Relaxed structures: NaLuS2

In NaLuS2, one S atom in 14 was replaced by N, As or Bi. All runs used one cell of 28 atoms, in which the atoms and the lattice relaxed.

N substituting for S in NaLuS2 (R-3m), 1 in 14, relaxed in r2SCAN (VASP):
{"group": "R3", "cell": {"a": 10.174, "c": 19.79}, "sites": [["Lu", "3a", 0, 0, 0.0703], ["Lu", "9b", 0.0514, 0.811, 0.7376], ["Lu", "9b", 0.1601, 0.4506, 0.0667], ["N", "3a", 0, 0, 0.3561], ["Na", "3a", 0, 0, 0.5708], ["Na", "9b", 0.0457, 0.813, 0.2389], ["Na", "9b", 0.1418, 0.4274, 0.5703], ["S", "3a", 0, 0, 0.8127], ["S", "9b", 0.0472, 0.8048, 0.4814], ["S", "9b", 0.0491, 0.8086, 0.9944], ["S", "9b", 0.14, 0.4302, 0.8123], ["S", "9b", 0.1439, 0.4257, 0.3284]]}

N substituting for S in NaLuS2 (R-3m), 1 in 14, relaxed in PBEsol (VASP):
{"group": "R3", "cell": {"a": 10.074, "c": 19.784}, "sites": [["Lu", "3a", 0, 0, 0.2153], ["Lu", "9b", 0.0424, 0.2155, 0.8859], ["Lu", "9b", 0.1447, 0.7187, 0.215], ["N", "3a", 0, 0, 0.9299], ["Na", "3a", 0, 0, 0.7152], ["Na", "9b", 0.0484, 0.2396, 0.382], ["Na", "9b", 0.1483, 0.7109, 0.7127], ["S", "3a", 0, 0, 0.4736], ["S", "9b", 0.0422, 0.2365, 0.1405], ["S", "9b", 0.0518, 0.2409, 0.6237], ["S", "9b", 0.1371, 0.7133, 0.4713], ["S", "9b", 0.1423, 0.7159, 0.9575]]}

As substituting for S in NaLuS2 (R-3m), 1 in 14, spin-polarized, relaxed in r2SCAN (VASP):
{"group": "R3", "cell": {"a": 10.375, "c": 19.694}, "sites": [["As", "3a", 0, 0, 0.8979], ["Lu", "3a", 0, 0, 0.6445], ["Lu", "9b", 0.0461, 0.8089, 0.3097], ["Lu", "9b", 0.1364, 0.4204, 0.6424], ["Na", "3a", 0, 0, 0.1414], ["Na", "9b", 0.0509, 0.7993, 0.8097], ["Na", "9b", 0.1424, 0.431, 0.1433], ["S", "3a", 0, 0, 0.3851], ["S", "9b", 0.044, 0.8104, 0.5685], ["S", "9b", 0.0484, 0.8128, 0.0495], ["S", "9b", 0.1434, 0.4329, 0.9013], ["S", "9b", 0.1455, 0.428, 0.3859]]}

As substituting for S in NaLuS2 (R-3m), 1 in 14, spin-polarized, relaxed in PBEsol (VASP):
{"group": "R3", "cell": {"a": 10.229, "c": 19.855}, "sites": [["As", "3a", 0, 0, 0.8954], ["Lu", "3a", 0, 0, 0.6438], ["Lu", "9b", 0.0467, 0.8094, 0.3099], ["Lu", "9b", 0.1402, 0.4251, 0.6434], ["Na", "3a", 0, 0, 0.1427], ["Na", "9b", 0.0499, 0.8025, 0.808], ["Na", "9b", 0.1416, 0.4292, 0.1437], ["S", "3a", 0, 0, 0.3847], ["S", "9b", 0.0458, 0.8097, 0.5692], ["S", "9b", 0.0486, 0.8107, 0.0504], ["S", "9b", 0.1433, 0.428, 0.3844], ["S", "9b", 0.1435, 0.4306, 0.9022]]}

Bi substituting for S in NaLuS2 (R-3m), 1 in 14, spin-polarized, relaxed in r2SCAN (VASP):
{"group": "R3", "cell": {"a": 10.363, "c": 20.218}, "sites": [["Bi", "3a", 0, 0, 0.6887], ["Lu", "3a", 0, 0, 0.926], ["Lu", "9b", 0.05, 0.2462, 0.5919], ["Lu", "9b", 0.1434, 0.7132, 0.9281], ["Na", "3a", 0, 0, 0.4279], ["Na", "9b", 0.0417, 0.2352, 0.0932], ["Na", "9b", 0.1202, 0.7185, 0.4334], ["S", "3a", 0, 0, 0.1867], ["S", "9b", 0.0462, 0.2362, 0.335], ["S", "9b", 0.0513, 0.2405, 0.8536], ["S", "9b", 0.1434, 0.7118, 0.6671], ["S", "9b", 0.1461, 0.7178, 0.1878]]}

Bi substituting for S in NaLuS2 (R-3m), 1 in 14, spin-polarized, relaxed in PBEsol (VASP):
{"group": "R3", "cell": {"a": 10.28, "c": 20.081}, "sites": [["Bi", "3a", 0, 0, 0.6886], ["Lu", "3a", 0, 0, 0.9257], ["Lu", "9b", 0.0503, 0.2479, 0.593], ["Lu", "9b", 0.1429, 0.7124, 0.9277], ["Na", "3a", 0, 0, 0.4282], ["Na", "9b", 0.0418, 0.2357, 0.0931], ["Na", "9b", 0.1196, 0.7201, 0.433], ["S", "3a", 0, 0, 0.1864], ["S", "9b", 0.0449, 0.2345, 0.3347], ["S", "9b", 0.0511, 0.2401, 0.8533], ["S", "9b", 0.1431, 0.7104, 0.6668], ["S", "9b", 0.1476, 0.7178, 0.189]]}
